Ag7In (Pmmm)

Ag7In was modelled from Ag7Al (Pmmm) by replacing Al by In.

Method
The geometry is from r2SCAN (VASP, 450 eV cutoff) under symmetry constraints. Values from PBEsol (VASP), the machine-learned potential PET-OMAD-S and LAK (VASP) follow a separate relaxation.

Computing times, on virtual CPUs of a shared Intel Xeon server
Method | k-points | One run
r2SCAN (VASP) | 12×6×5 | 4.8 min on 2 CPUs
PBEsol (VASP) | 12×6×5 | 2.6 min on 1 CPU
LAK (VASP) | 12×6×5 | 3.9 min on 8 CPUs
HSE06 (VASP) | 10×6×4 | 44 min on 16 CPUs
HSE12s (VASP) | 10×6×4 | 54 min on 16 CPUs
PET-OMAD-S | n/a | under 1 s on 1 CPU
One run is the wall time to compute the 8-atom cell from scratch, at fixed geometry with those k-points, plus any analysis of its bands, orbitals and charges, which differs between methods. HSE06 (VASP) takes its exact exchange from every second k-point along each axis. HSE12s (VASP) takes its exact exchange from every second k-point along each axis.

r2SCAN: This metal's shear constants change too much with the k-mesh or smearing to give. The density of states is a broadened average over interpolated bands, and can be 20% or more from the value at the Fermi level itself.

Properties
Property | r2SCAN | PBEsol | PET-OMAD-S | LAK
Formation energy (eV/atom) | −0.013 | −0.018 | −0.007 | −0.001
Volume per atom (Å³) | 17.93 | 17.26 | 17.23 | 19.97
Bulk modulus (GPa) | 96 | 109 | 105 | n/a
Density of states at E_F (states/eV per atom) | 0.25 | 0.26 | n/a | 0.26
Highest phonon at Γ (cm⁻¹) | n/a | 175 | 172 | n/a

It has no band gap in r2SCAN, and the states at the Fermi level are mainly Ag d and Ag p. It has none in HSE06 or HSE12s either. The tight-binding model GFN1-xTB has no result, as its cell changes shape by over a third as it relaxes.

Stability
At 0 K, PBEsol finds no imaginary vibration at the zone centre.

Structure
The crystal is orthorhombic (Pmmm). Its primitive cell in extended XYZ format, in Å:
8
Lattice="3.0241 0 0 0 5.8742 0 0 0 8.0749" pbc="T T T"
In 0 2.937 4.037
Ag 0 0 0
Ag 0 0 4.037
Ag 0 2.937 0
Ag 1.512 1.447 1.976
Ag 1.512 4.427 6.099
Ag 1.512 4.427 1.976
Ag 1.512 1.447 6.099